Trigonal HfW2Se4Te2 from first principles

HfW2Se4Te2 was modelled from NbW2Se4Te2 (P3m1) by replacing Nb by Hf.

How was it computed?
r2SCAN+rVV10: meta-GGA DFT, gave the structure
rVV10: plane-wave DFT, relaxed for itself

Computing times, on virtual CPUs of a shared AMD EPYC server
Method | k-points | One run
r2SCAN+rVV10 | 11×11×2 | 2.6 min on 1 CPU
rVV10 | 11×11×2 | 90 s on 1 CPU
r2SCAN | 11×11×2 | 99 s on 1 CPU
HSE06 | 10×10×2 | 3.1 min on 8 CPUs
One run is the wall time to compute the 9-atom cell from scratch, at fixed geometry with those k-points, plus any analysis of its bands, orbitals and charges, which differs between methods.

A machine-learned potential finds that this structure, once disturbed, distorts and gains at least 11 meV per atom. The density of states is a broadened average over interpolated bands, and can be 20% or more from the value at the Fermi level itself.

Where are the atoms?
The crystal is trigonal (P3m1). Its primitive cell in fractional coordinates:
a, b, c = 3.363, 3.363, 21.535 Å; α, β, γ = 90°, 90°, 120°
Se 0 0 0.5881
Se 0 0 0.7408
Se 0.3333 0.6667 0.2854
Se 0.3333 0.6667 0.438
Hf 0 0 0.0002
Te 0.3333 0.6667 0.1006
Te 0.3333 0.6667 0.8998
W 0 0 0.3617
W 0.3333 0.6667 0.6644

What does the calculation predict?
Property | r2SCAN+rVV10 | rVV10
Formation energy (eV/atom) | −0.542 | −0.397
Volume per atom (Å³) | 23.44 | 24.15
Density of states at E_F (states/eV per atom) | 0.35 | 0.39

It has no band gap in r2SCAN+rVV10, and the states at the Fermi level are mainly Te p and Hf d. It has none in HSE06 either.